Relaxed structures: RhPd

In RhPd, every Rh atom was replaced by Cu, Ag or Au. Each began in the structure of RhPd, and the atoms and the lattice relaxed within its symmetry.

RhPd (P3m1), relaxed in LDA (VASP):
{"group": "P3m1", "cell": {"a": 2.687, "c": 8.794}, "sites": [["Pd", "1a", 0, 0, 0.4905], ["Pd", "1c", "2/3", "1/3", 0.7483], ["Rh", "1a", 0, 0, 0.9998], ["Rh", "1b", "1/3", "2/3", 0.2384]]}

RhPd (P3m1), relaxed in vdW-DF3-opt2 (Quantum ESPRESSO):
{"group": "P3m1", "cell": {"a": 2.729, "c": 8.933}, "sites": [["Pd", "1a", 0, 0, 0.49], ["Pd", "1c", "2/3", "1/3", 0.7487], ["Rh", "1a", 0, 0, 0.0003], ["Rh", "1b", "1/3", "2/3", 0.2379]]}

RhPd (P3m1), relaxed in r2SCAN+SOC (our DFT code):
{"group": "P3m1", "cell": {"a": 2.724, "c": 8.925}, "sites": [["Pd", "1a", 0, 0, 0.49], ["Pd", "1c", "2/3", "1/3", 0.749], ["Rh", "1a", 0, 0, 0.0006], ["Rh", "1b", "1/3", "2/3", 0.2373]]}

RhPd (P3m1), relaxed in HSE06 (our DFT code):
{"group": "P3m1", "cell": {"a": 2.715, "c": 8.918}, "sites": [["Pd", "1a", 0, 0, 0.4898], ["Pd", "1c", "2/3", "1/3", 0.7507], ["Rh", "1a", 0, 0, 0.0024], ["Rh", "1b", "1/3", "2/3", 0.234]]}

RhPd (P3m1), relaxed in HSEsol+SOC (our DFT code):
{"group": "P3m1", "cell": {"a": 2.688, "c": 8.842}, "sites": [["Pd", "1a", 0, 0, 0.4902], ["Pd", "1c", "2/3", "1/3", 0.75], ["Rh", "1a", 0, 0, 0.0016], ["Rh", "1b", "1/3", "2/3", 0.2351]]}

RhPd (P3m1), relaxed in rev-vdW-DF2 (CP2K):
{"group": "P3m1", "cell": {"a": 2.741, "c": 8.972}, "sites": [["Pd", "1a", 0, 0, 0.4899], ["Pd", "1c", "2/3", "1/3", 0.7486], ["Rh", "1a", 0, 0, 0.0003], ["Rh", "1b", "1/3", "2/3", 0.238]]}

CuPd (P3m1), relaxed in r2SCAN (our DFT code):
{"group": "P3m1", "cell": {"a": 2.691, "c": 8.533}, "sites": [["Cu", "1a", 0, 0, 0.005], ["Cu", "1b", "1/3", "2/3", 0.2334], ["Pd", "1a", 0, 0, 0.4805], ["Pd", "1c", "2/3", "1/3", 0.7581]]}

CuPd (P3m1), relaxed in PBEsol (our DFT code):
{"group": "P3m1", "cell": {"a": 2.669, "c": 8.505}, "sites": [["Cu", "1a", 0, 0, 0.0044], ["Cu", "1b", "1/3", "2/3", 0.234], ["Pd", "1a", 0, 0, 0.4817], ["Pd", "1c", "2/3", "1/3", 0.7568]]}

CuPd (P3m1), relaxed in LDA (VASP):
{"group": "P3m1", "cell": {"a": 2.646, "c": 8.417}, "sites": [["Cu", "1a", 0, 0, 0.0048], ["Cu", "1b", "1/3", "2/3", 0.2336], ["Pd", "1a", 0, 0, 0.4813], ["Pd", "1c", "2/3", "1/3", 0.7572]]}

CuPd (P3m1), relaxed in vdW-DF3-opt2 (Quantum ESPRESSO):
{"group": "P3m1", "cell": {"a": 2.693, "c": 8.538}, "sites": [["Cu", "1a", 0, 0, 0.0048], ["Cu", "1b", "1/3", "2/3", 0.2335], ["Pd", "1a", 0, 0, 0.4812], ["Pd", "1c", "2/3", "1/3", 0.7574]]}

CuPd (P3m1), relaxed in r2SCAN+SOC (our DFT code):
{"group": "P3m1", "cell": {"a": 2.691, "c": 8.531}, "sites": [["Cu", "1a", 0, 0, 0.0049], ["Cu", "1b", "1/3", "2/3", 0.2334], ["Pd", "1a", 0, 0, 0.4805], ["Pd", "1c", "2/3", "1/3", 0.7581]]}

CuPd (P3m1), relaxed in HSE06 (our DFT code):
{"group": "P3m1", "cell": {"a": 2.713, "c": 8.555}, "sites": [["Cu", "1a", 0, 0, 0.0024], ["Cu", "1b", "1/3", "2/3", 0.2359], ["Pd", "1a", 0, 0, 0.4817], ["Pd", "1c", "2/3", "1/3", 0.7569]]}

CuPd (P3m1), relaxed in HSEsol+SOC (our DFT code):
{"group": "P3m1", "cell": {"a": 2.677, "c": 8.465}, "sites": [["Cu", "1a", 0, 0, 0.003], ["Cu", "1b", "1/3", "2/3", 0.2353], ["Pd", "1a", 0, 0, 0.4817], ["Pd", "1c", "2/3", "1/3", 0.7569]]}

CuPd (P3m1), relaxed in rev-vdW-DF2 (CP2K):
{"group": "P3m1", "cell": {"a": 2.71, "c": 8.628}, "sites": [["Cu", "1a", 0, 0, 0.0038], ["Cu", "1b", "1/3", "2/3", 0.2342], ["Pd", "1a", 0, 0, 0.4824], ["Pd", "1c", "2/3", "1/3", 0.7565]]}

AgPd (P3m1), relaxed in r2SCAN (our DFT code):
{"group": "P3m1", "cell": {"a": 2.82, "c": 9.283}, "sites": [["Ag", "1a", 0, 0, 0.9894], ["Ag", "1b", "1/3", "2/3", 0.2491], ["Pd", "1a", 0, 0, 0.4973], ["Pd", "1c", "2/3", "1/3", 0.7411]]}

AgPd (P3m1), relaxed in PBEsol (our DFT code):
{"group": "P3m1", "cell": {"a": 2.788, "c": 9.214}, "sites": [["Ag", "1a", 0, 0, 0.99], ["Ag", "1b", "1/3", "2/3", 0.2485], ["Pd", "1a", 0, 0, 0.4974], ["Pd", "1c", "2/3", "1/3", 0.7409]]}

AgPd (P3m1), relaxed in LDA (VASP):
{"group": "P3m1", "cell": {"a": 2.759, "c": 9.124}, "sites": [["Ag", "1a", 0, 0, 0.9905], ["Ag", "1b", "1/3", "2/3", 0.2481], ["Pd", "1a", 0, 0, 0.497], ["Pd", "1c", "2/3", "1/3", 0.7413]]}

AgPd (P3m1), relaxed in vdW-DF3-opt2 (Quantum ESPRESSO):
{"group": "P3m1", "cell": {"a": 2.817, "c": 9.295}, "sites": [["Ag", "1a", 0, 0, 0.9899], ["Ag", "1b", "1/3", "2/3", 0.2487], ["Pd", "1a", 0, 0, 0.4973], ["Pd", "1c", "2/3", "1/3", 0.741]]}

AgPd (P3m1), relaxed in r2SCAN+SOC (our DFT code):
{"group": "P3m1", "cell": {"a": 2.82, "c": 9.279}, "sites": [["Ag", "1a", 0, 0, 0.9895], ["Ag", "1b", "1/3", "2/3", 0.249], ["Pd", "1a", 0, 0, 0.4973], ["Pd", "1c", "2/3", "1/3", 0.7411]]}

AgPd (P3m1), relaxed in HSE06 (our DFT code):
{"group": "P3m1", "cell": {"a": 2.842, "c": 9.261}, "sites": [["Ag", "1a", 0, 0, 0.9881], ["Ag", "1b", "1/3", "2/3", 0.2503], ["Pd", "1a", 0, 0, 0.4975], ["Pd", "1c", "2/3", "1/3", 0.741]]}

AgPd (P3m1), relaxed in HSEsol+SOC (our DFT code):
{"group": "P3m1", "cell": {"a": 2.799, "c": 9.152}, "sites": [["Ag", "1a", 0, 0, 0.9889], ["Ag", "1b", "1/3", "2/3", 0.2495], ["Pd", "1a", 0, 0, 0.4973], ["Pd", "1c", "2/3", "1/3", 0.7412]]}

AgPd (P3m1), relaxed in rev-vdW-DF2 (CP2K):
{"group": "P3m1", "cell": {"a": 2.829, "c": 9.347}, "sites": [["Ag", "1a", 0, 0, 0.9898], ["Ag", "1b", "1/3", "2/3", 0.2489], ["Pd", "1a", 0, 0, 0.4977], ["Pd", "1c", "2/3", "1/3", 0.7405]]}

AuPd (P3m1), relaxed in r2SCAN (our DFT code):
{"group": "P3m1", "cell": {"a": 2.834, "c": 9.354}, "sites": [["Au", "1a", 0, 0, 0.9869], ["Au", "1b", "1/3", "2/3", 0.2516], ["Pd", "1a", 0, 0, 0.4995], ["Pd", "1c", "2/3", "1/3", 0.7389]]}

AuPd (P3m1), relaxed in PBEsol (our DFT code):
{"group": "P3m1", "cell": {"a": 2.807, "c": 9.267}, "sites": [["Au", "1a", 0, 0, 0.9876], ["Au", "1b", "1/3", "2/3", 0.2509], ["Pd", "1a", 0, 0, 0.4994], ["Pd", "1c", "2/3", "1/3", 0.739]]}

AuPd (P3m1), relaxed in LDA (VASP):
{"group": "P3m1", "cell": {"a": 2.786, "c": 9.198}, "sites": [["Au", "1a", 0, 0, 0.9875], ["Au", "1b", "1/3", "2/3", 0.2511], ["Pd", "1a", 0, 0, 0.4996], ["Pd", "1c", "2/3", "1/3", 0.7387]]}

AuPd (P3m1), relaxed in vdW-DF3-opt2 (Quantum ESPRESSO):
{"group": "P3m1", "cell": {"a": 2.834, "c": 9.342}, "sites": [["Au", "1a", 0, 0, 0.9877], ["Au", "1b", "1/3", "2/3", 0.2508], ["Pd", "1a", 0, 0, 0.4992], ["Pd", "1c", "2/3", "1/3", 0.7392]]}

AuPd (P3m1), relaxed in r2SCAN+SOC (our DFT code):
{"group": "P3m1", "cell": {"a": 2.83, "c": 9.329}, "sites": [["Au", "1a", 0, 0, 0.9875], ["Au", "1b", "1/3", "2/3", 0.251], ["Pd", "1a", 0, 0, 0.499], ["Pd", "1c", "2/3", "1/3", 0.7394]]}

AuPd (P3m1), relaxed in HSE06 (our DFT code):
{"group": "P3m1", "cell": {"a": 2.85, "c": 9.264}, "sites": [["Au", "1a", 0, 0, 0.9876], ["Au", "1b", "1/3", "2/3", 0.2507], ["Pd", "1a", 0, 0, 0.4987], ["Pd", "1c", "2/3", "1/3", 0.7399]]}

AuPd (P3m1), relaxed in HSEsol+SOC (our DFT code):
{"group": "P3m1", "cell": {"a": 2.811, "c": 9.152}, "sites": [["Au", "1a", 0, 0, 0.9882], ["Au", "1b", "1/3", "2/3", 0.2502], ["Pd", "1a", 0, 0, 0.4985], ["Pd", "1c", "2/3", "1/3", 0.74]]}

AuPd (P3m1), relaxed in rev-vdW-DF2 (CP2K):
{"group": "P3m1", "cell": {"a": 2.841, "c": 9.371}, "sites": [["Au", "1a", 0, 0, 0.988], ["Au", "1b", "1/3", "2/3", 0.2506], ["Pd", "1a", 0, 0, 0.4992], ["Pd", "1c", "2/3", "1/3", 0.7391]]}

CuPd (P3m1), held on the lattice of RhPd, relaxed in r2SCAN (our DFT code):
{"group": "P3m1", "cell": {"a": 2.724, "c": 8.921}, "sites": [["Cu", "1a", 0, 0, 0.0042], ["Cu", "1b", "1/3", "2/3", 0.2341], ["Pd", "1a", 0, 0, 0.4796], ["Pd", "1c", "2/3", "1/3", 0.7591]]}

CuPd (P3m1), held on the lattice of RhPd, relaxed in PBEsol (our DFT code):
{"group": "P3m1", "cell": {"a": 2.706, "c": 8.858}, "sites": [["Cu", "1a", 0, 0, 0.0034], ["Cu", "1b", "1/3", "2/3", 0.235], ["Pd", "1a", 0, 0, 0.4815], ["Pd", "1c", "2/3", "1/3", 0.757]]}

CuPd (P3m1), held on the lattice of RhPd, relaxed in LDA (VASP):
{"group": "P3m1", "cell": {"a": 2.687, "c": 8.794}, "sites": [["Cu", "1a", 0, 0, 0.0037], ["Cu", "1b", "1/3", "2/3", 0.2347], ["Pd", "1a", 0, 0, 0.4812], ["Pd", "1c", "2/3", "1/3", 0.7573]]}

CuPd (P3m1), held on the lattice of RhPd, relaxed in vdW-DF3-opt2 (Quantum ESPRESSO):
{"group": "P3m1", "cell": {"a": 2.729, "c": 8.933}, "sites": [["Cu", "1a", 0, 0, 0.004], ["Cu", "1b", "1/3", "2/3", 0.2344], ["Pd", "1a", 0, 0, 0.4809], ["Pd", "1c", "2/3", "1/3", 0.7576]]}

CuPd (P3m1), held on the lattice of RhPd, relaxed in r2SCAN+SOC (our DFT code):
{"group": "P3m1", "cell": {"a": 2.724, "c": 8.925}, "sites": [["Cu", "1a", 0, 0, 0.0042], ["Cu", "1b", "1/3", "2/3", 0.2341], ["Pd", "1a", 0, 0, 0.4796], ["Pd", "1c", "2/3", "1/3", 0.759]]}

CuPd (P3m1), held on the lattice of RhPd, relaxed in HSE06 (our DFT code):
{"group": "P3m1", "cell": {"a": 2.715, "c": 8.918}, "sites": [["Cu", "1a", 0, 0, 0.0011], ["Cu", "1b", "1/3", "2/3", 0.2372], ["Pd", "1a", 0, 0, 0.4814], ["Pd", "1c", "2/3", "1/3", 0.7573]]}

CuPd (P3m1), held on the lattice of RhPd, relaxed in HSEsol+SOC (our DFT code):
{"group": "P3m1", "cell": {"a": 2.688, "c": 8.842}, "sites": [["Cu", "1a", 0, 0, 0.0015], ["Cu", "1b", "1/3", "2/3", 0.2368], ["Pd", "1a", 0, 0, 0.4815], ["Pd", "1c", "2/3", "1/3", 0.7571]]}

CuPd (P3m1), held on the lattice of RhPd, relaxed in rev-vdW-DF2 (CP2K):
{"group": "P3m1", "cell": {"a": 2.741, "c": 8.972}, "sites": [["Cu", "1a", 0, 0, 0.0025], ["Cu", "1b", "1/3", "2/3", 0.2357], ["Pd", "1a", 0, 0, 0.4825], ["Pd", "1c", "2/3", "1/3", 0.7561]]}
